Relaxed structures: Na3TaS4

One point defect at a time was put into Na3TaS4: S vacancy; Ta vacancy. The perfect cell has 32 atoms. Its lattice was held, and the atoms relaxed.

Na3TaS4 (P-43m), relaxed in r2SCAN (VASP):
{"group": "P-43m", "cell": {"a": 6.88}, "sites": [["Na", "3d", 0, 0, 0.5], ["S", "4e", 0.1913, 0.1913, 0.8087], ["Ta", "1a", 0, 0, 0]]}

A neutral S vacancy in Na3TaS4 (P-43m), 32-atom cell, relaxed in r2SCAN (VASP):
{"group": "R3m", "cell": {"a": 19.46, "c": 11.917}, "sites": [["Na", "9b", 0.0847, 0.1694, 0.1666], ["Na", "9b", 0.1595, 0.0798, 0.8314], ["Na", "18c", 0.0017, 0.2537, 0.4986], ["S", "9b", 0.1052, 0.2104, 0.3978], ["S", "9b", 0.1315, 0.0658, 0.0611], ["S", "9b", 0.1682, 0.3364, 0.142], ["S", "18c", 0.1054, 0.4021, 0.3964], ["Ta", "3a", 0, 0, 0.0245], ["Ta", "9b", 0.1689, 0.3378, 0.3333]]}

A neutral S vacancy in Na3TaS4 (P-43m), 32-atom cell, relaxed in PBEsol (VASP):
{"group": "R3m", "cell": {"a": 19.426, "c": 11.896}, "sites": [["Na", "9b", 0.0848, 0.1696, 0.1683], ["Na", "9b", 0.155, 0.0775, 0.8284], ["Na", "18c", 0.0025, 0.2556, 0.4992], ["S", "9b", 0.106, 0.212, 0.3985], ["S", "9b", 0.1311, 0.0656, 0.0613], ["S", "9b", 0.1685, 0.337, 0.1419], ["S", "18c", 0.1064, 0.4039, 0.3962], ["Ta", "3a", 0, 0, 0.0239], ["Ta", "9b", 0.1697, 0.3393, 0.3333]]}

A neutral Ta vacancy in Na3TaS4 (P-43m), 32-atom cell, spin-polarized, relaxed in r2SCAN (VASP):
{"group": "I-43m", "cell": {"a": 13.76}, "sites": [["Na", "12d", 0, 0.25, 0.5], ["Na", "12e", 0, 0, 0.2458], ["S", "8c", 0.0759, 0.0759, 0.9241], ["S", "24g", 0.0954, 0.0954, 0.4039], ["Ta", "6b", 0, 0, 0.5]]}

A neutral Ta vacancy in Na3TaS4 (P-43m), 32-atom cell, spin-polarized, relaxed in PBEsol (VASP):
{"group": "I-43m", "cell": {"a": 13.736}, "sites": [["Na", "12d", 0, 0.25, 0.5], ["Na", "12e", 0, 0, 0.2466], ["S", "8c", 0.0738, 0.0738, 0.9262], ["S", "24g", 0.0955, 0.0955, 0.4039], ["Ta", "6b", 0, 0, 0.5]]}
